ReFeGe (P63/mmc)

ReFeGe was built from MnFeGe (P63/mmc) by replacing Mn by Re.

The geometry is from r2SCAN (VASP, 500 eV cutoff) under symmetry constraints. Values from PBEsol (VASP) and the machine-learned potential MACE-MPA-0 follow a separate relaxation.

Computing times, on virtual CPUs of a shared Intel Xeon server
Method | k-points | One run
r2SCAN (VASP) | 10×10×7 | not given
r2SCAN (GPAW) | 10×10×7 | 3 min on 8 CPUs
PBEsol (VASP) | 10×10×7 | not given
rSCAN (VASP) | 10×10×7 | not given
r2SCAN+SOC (VASP) | 10×10×7 | not given
MGGAC (VASP) | 10×10×7 | not given
MACE-MPA-0 | n/a | under 1 s on 1 CPU
PBEsol+DMFT (w2dynamics) | 14×14×10 | not given
One run is the wall time to compute the 6-atom cell from scratch, at fixed geometry with those k-points, plus any analysis of its bands, orbitals and charges, which differs between methods. DMFT's k-points and times are for primitive cells, which can have fewer atoms, and one run covers its bands and all the iterations of its loop.

A machine-learned potential finds that this structure, once disturbed, distorts and gains at least 43 meV per atom. r2SCAN tends to overstate a metal's moments. The density of states is a broadened average over interpolated bands, and can be 20% or more from the value at the Fermi level itself. Bulk ReFeGe was computed with parallel spins. At its relaxed geometry under PBEsol, one antiparallel start ends within 15 meV per magnetic atom, so the true order is left open. That test may not hold for r2SCAN, which finds much larger moments.

Property | Method and value
Formation energy (eV/atom) | r2SCAN gives 0.321, PBEsol gives 0.195, MACE-MPA-0 gives 0.171
Spin moment per atom (μB) | r2SCAN gives 1.00, PBEsol gives 0.58
Volume per atom (Å³) | r2SCAN gives 13.42, PBEsol gives 12.93, MACE-MPA-0 gives 13.35
Bulk modulus (GPa) | MACE-MPA-0 gives 254
Density of states at E_F (states/eV per atom) | r2SCAN gives 0.81, PBEsol gives 1.30

It has no band gap in r2SCAN, and the states at the Fermi level are mainly Fe d and Re d. LDA in the program GPAW has no result, as it didn't converge within the allowed steps. Dynamical mean-field theory (PBEsol+DMFT in w2dynamics; U = 6.6 eV and J = 0.82 eV on Fe d) describes the paramagnet at 600 K. Such results depend on U and J. The paramagnet is a Fermi liquid. It has a mass enhancement of 1.7 and unscreened d moments of up to 0.9 μB.

At 0 K, MACE-MPA-0 finds it unstable, with imaginary vibration at the zone centre (down to 71i cm⁻¹). In r2SCAN it is unstable against its elements.

The crystal is hexagonal (P63/mmc). Its primitive cell in extended XYZ format, in Å:
6
Lattice="4.2136 0 0 -2.1068 3.6491 0 0 0 5.2374" pbc="T T T"
Re 0 0 0
Re 0 0 2.619
Fe 0 2.433 1.309
Fe 2.107 1.216 3.928
Ge 0 2.433 3.928
Ge 2.107 1.216 1.309